Relaxed structures: YSb

In YSb, a fraction x of the Y atoms was replaced by Sc. Every composition used one cell of 8 atoms with 4 of these sites, and the atoms and the lattice relaxed.

YScSb2 (P4/mmm), relaxed in PBEsol (VASP):
{"group": "P4/mmm", "cell": {"a": 4.228, "c": 5.977}, "sites": [["Sb", "1a", 0, 0, 0], ["Sb", "1d", 0.5, 0.5, 0.5], ["Sc", "1b", 0, 0, 0.5], ["Y", "1c", 0.5, 0.5, 0]]}

YScSb2 (P4/mmm), relaxed in PBE (GPAW):
{"group": "P4/mmm", "cell": {"a": 4.281, "c": 6.053}, "sites": [["Sb", "1a", 0, 0, 0], ["Sb", "1d", 0.5, 0.5, 0.5], ["Sc", "1b", 0, 0, 0.5], ["Y", "1c", 0.5, 0.5, 0]]}
